Relaxed structures: BaSb2Al2O7

A uniaxial stress strained BaSb2Al2O7 along [11-20]. Positive strain is tensile. The atoms and the rest of the lattice relaxed, so that the only stress is the imposed one.

BaSb2Al2O7 (R32), -2.4% uniaxial strain along [11-20], relaxed in r2SCAN:
{"group": "C2", "cell": {"a": 9.553, "b": 5.329, "c": 8.641, "beta": 111.28}, "sites": [["Al", "4c", 0.0711, 0.4987, 0.7132], ["Ba", "2a", 0, 0.9924, 0], ["O", "2b", 0, 0.4905, 0.5], ["O", "4c", 0.0673, 0.4093, 0.2064], ["O", "4c", 0.1341, 0.8009, 0.7892], ["O", "4c", 0.2287, 0.2999, 0.7909], ["Sb", "4c", 0.2246, 0.9997, 0.6601]]}

BaSb2Al2O7 (R32), -2.4% uniaxial strain along [11-20], relaxed in PBEsol:
{"group": "C2", "cell": {"a": 9.522, "b": 5.304, "c": 8.615, "beta": 110.91}, "sites": [["Al", "4c", 0.0715, 0.498, 0.7139], ["Ba", "2a", 0, 0.992, 0], ["O", "2b", 0, 0.4824, 0.5], ["O", "4c", 0.0667, 0.4033, 0.2038], ["O", "4c", 0.1293, 0.806, 0.7874], ["O", "4c", 0.2329, 0.3045, 0.7923], ["Sb", "4c", 0.226, 0.001, 0.6595]]}

BaSb2Al2O7 (R32), -1.2% uniaxial strain along [11-20], relaxed in r2SCAN:
{"group": "C2", "cell": {"a": 9.504, "b": 5.395, "c": 8.623, "beta": 111.39}, "sites": [["Al", "4c", 0.0714, 0.4994, 0.7138], ["Ba", "2a", 0, 0.9963, 0], ["O", "2b", 0, 0.496, 0.5], ["O", "4c", 0.0682, 0.4095, 0.2069], ["O", "4c", 0.1353, 0.7978, 0.7912], ["O", "4c", 0.2274, 0.2973, 0.7918], ["Sb", "4c", 0.2226, 0.9998, 0.6608]]}

BaSb2Al2O7 (R32), -1.2% uniaxial strain along [11-20], relaxed in PBEsol:
{"group": "C2", "cell": {"a": 9.466, "b": 5.369, "c": 8.611, "beta": 111.15}, "sites": [["Al", "4c", 0.0717, 0.4991, 0.7145], ["Ba", "2a", 0, 0.9961, 0], ["O", "2b", 0, 0.4924, 0.5], ["O", "4c", 0.0677, 0.4022, 0.2053], ["O", "4c", 0.131, 0.8025, 0.7908], ["O", "4c", 0.2318, 0.3016, 0.7927], ["Sb", "4c", 0.2232, 0.0003, 0.6602]]}

BaSb2Al2O7 (R32), +1.2% uniaxial strain along [11-20], relaxed in r2SCAN:
{"group": "C2", "cell": {"a": 9.413, "b": 5.526, "c": 8.586, "beta": 111.55}, "sites": [["Al", "4c", 0.0715, 0.5005, 0.7148], ["Ba", "2a", 0, 0.0033, 0], ["O", "2b", 0, 0.5035, 0.5], ["O", "4c", 0.0701, 0.4104, 0.2075], ["O", "4c", 0.1363, 0.7926, 0.794], ["O", "4c", 0.2246, 0.2929, 0.7935], ["Sb", "4c", 0.2186, 0.0002, 0.6623]]}

BaSb2Al2O7 (R32), +1.2% uniaxial strain along [11-20], relaxed in PBEsol:
{"group": "C2", "cell": {"a": 9.362, "b": 5.499, "c": 8.595, "beta": 111.57}, "sites": [["Al", "4c", 0.0716, 0.5007, 0.7154], ["Ba", "2a", 0, 0.0034, 0], ["O", "2b", 0, 0.5061, 0.5], ["O", "4c", 0.0701, 0.4013, 0.2076], ["O", "4c", 0.1326, 0.7966, 0.7954], ["O", "4c", 0.2291, 0.2968, 0.794], ["Sb", "4c", 0.2177, 0.9998, 0.6616]]}

BaSb2Al2O7 (R32), +2.4% uniaxial strain along [11-20], relaxed in r2SCAN:
{"group": "C2", "cell": {"a": 9.372, "b": 5.591, "c": 8.565, "beta": 111.57}, "sites": [["Al", "4c", 0.0716, 0.5009, 0.7152], ["Ba", "2a", 0, 0.0063, 0], ["O", "2b", 0, 0.5063, 0.5], ["O", "4c", 0.0708, 0.4112, 0.2075], ["O", "4c", 0.1367, 0.7903, 0.795], ["O", "4c", 0.2232, 0.291, 0.7941], ["Sb", "4c", 0.217, 0.0003, 0.663]]}

BaSb2Al2O7 (R32), +2.4% uniaxial strain along [11-20], relaxed in PBEsol:
{"group": "C2", "cell": {"a": 9.316, "b": 5.565, "c": 8.58, "beta": 111.69}, "sites": [["Al", "4c", 0.0716, 0.5013, 0.7158], ["Ba", "2a", 0, 0.0063, 0], ["O", "2b", 0, 0.5108, 0.5], ["O", "4c", 0.0712, 0.4015, 0.2082], ["O", "4c", 0.133, 0.794, 0.797], ["O", "4c", 0.2278, 0.2949, 0.7945], ["Sb", "4c", 0.2154, 0.9998, 0.6623]]}

BaSb2Al2O7 (R32), +2.4% uniaxial strain along [11-20], other dimensions held, relaxed in r2SCAN:
{"group": "C2", "cell": {"a": 9.458, "b": 5.591, "c": 8.605, "beta": 111.49}, "sites": [["Al", "4c", 0.0712, 0.5006, 0.7144], ["Ba", "2a", 0, 0.0046, 0], ["O", "2b", 0, 0.504, 0.5], ["O", "4c", 0.0703, 0.4138, 0.2074], ["O", "4c", 0.1373, 0.7898, 0.794], ["O", "4c", 0.222, 0.2912, 0.7937], ["Sb", "4c", 0.2186, 0.0004, 0.6641]]}

BaSb2Al2O7 (R32), +2.4% uniaxial strain along [11-20], other dimensions held, relaxed in PBEsol:
{"group": "C2", "cell": {"a": 9.412, "b": 5.565, "c": 8.605, "beta": 111.38}, "sites": [["Al", "4c", 0.0715, 0.5008, 0.7151], ["Ba", "2a", 0, 0.0042, 0], ["O", "2b", 0, 0.5061, 0.5], ["O", "4c", 0.07, 0.4046, 0.2069], ["O", "4c", 0.1336, 0.7938, 0.7955], ["O", "4c", 0.2268, 0.2956, 0.7943], ["Sb", "4c", 0.2184, 0.0001, 0.6639]]}
